Computed properties of Al3ZnIn2 (P4/mmm)

Al3ZnIn2 was modelled from Mg3ZnIn2 (P4/mmm) by replacing Mg by Al.

r2SCAN: meta-GGA DFT (our DFT code), gave the structure
HSE06: hybrid DFT (our DFT code), relaxed for itself

Computing times, on virtual CPUs of a shared AMD EPYC server
Method | k-points | One run
r2SCAN (our DFT code) | 12×12×3 | 29 s on 1 CPU
r2SCAN+SOC (our DFT code) | 12×12×3 | 56 s on 1 CPU
rMS-RPBEl (VASP) | 12×12×3 | not given
HSE06 (our DFT code) | 10×10×3 | 70 s on 4 CPUs
One run is the wall time to compute the 6-atom cell from scratch, at fixed geometry with those k-points, plus any analysis of its bands, orbitals and charges, which differs between methods.

The plasma energy is the unscreened one, from the bands' slopes on the Fermi surface, which was sampled on a fine grid of its own, and not on the k-mesh. It is not the plasmon's energy, which is shifted by transitions between bands. Among metals that have been measured, Drude fits to optical data mostly come within 10% of such values for simple and noble metals. They are up to about 40% lower for transition metals and their compounds, and lower still for strongly correlated ones. The mean over directions is a root mean square. The product ρλ of resistivity and mean free path follows from the Fermi surface alone, which was sampled on a fine grid of its own, and not on the k-mesh. It assumes one mean free path λ for all electrons, and gives neither ρ nor λ by itself. The smaller it is, the less resistivity a thin film's or wire's surfaces add. As a guide to real films it is rough: among metals that have been measured, fits to resistivity against thickness match it for some, and are larger for most, at times tenfold. The mean over directions is a harmonic one. HSE06 tends to make a metal's bands too wide and its moments too large, so a GGA is often nearer to measurement.

The crystal is tetragonal, P4/mmm (No. 123), with a = 3.022 Å, c = 12.603 Å. Its sites are Al 1a (0, 0, 0), 2g (0, 0, 0.3633); Zn 1d (1/2, 1/2, 1/2); In 2h (1/2, 1/2, 0.1807).

At 0 K, PBEsol in our DFT code finds an imaginary vibration in a supercell of 192 atoms, which may only come from too few k-points, though HSE06 finds no imaginary vibration at the zone centre. In r2SCAN it is unstable against its elements.

Property | r2SCAN | HSE06
Formation energy (eV/atom) | 0.174 | 0.150
Volume per atom (Å³) | 19.18 | 19.70
Drude plasma energy (mean over directions), in eV | 11.22 | n/a
Resistivity times mean free path, ρλ (mean over directions), in 10⁻¹⁶ Ω m² | 6.21 | n/a

It has no band gap in r2SCAN. It has none in HSE06 either. The machine-learned potential PET-OMat-S has no result, as it relaxes the crystal to another structure.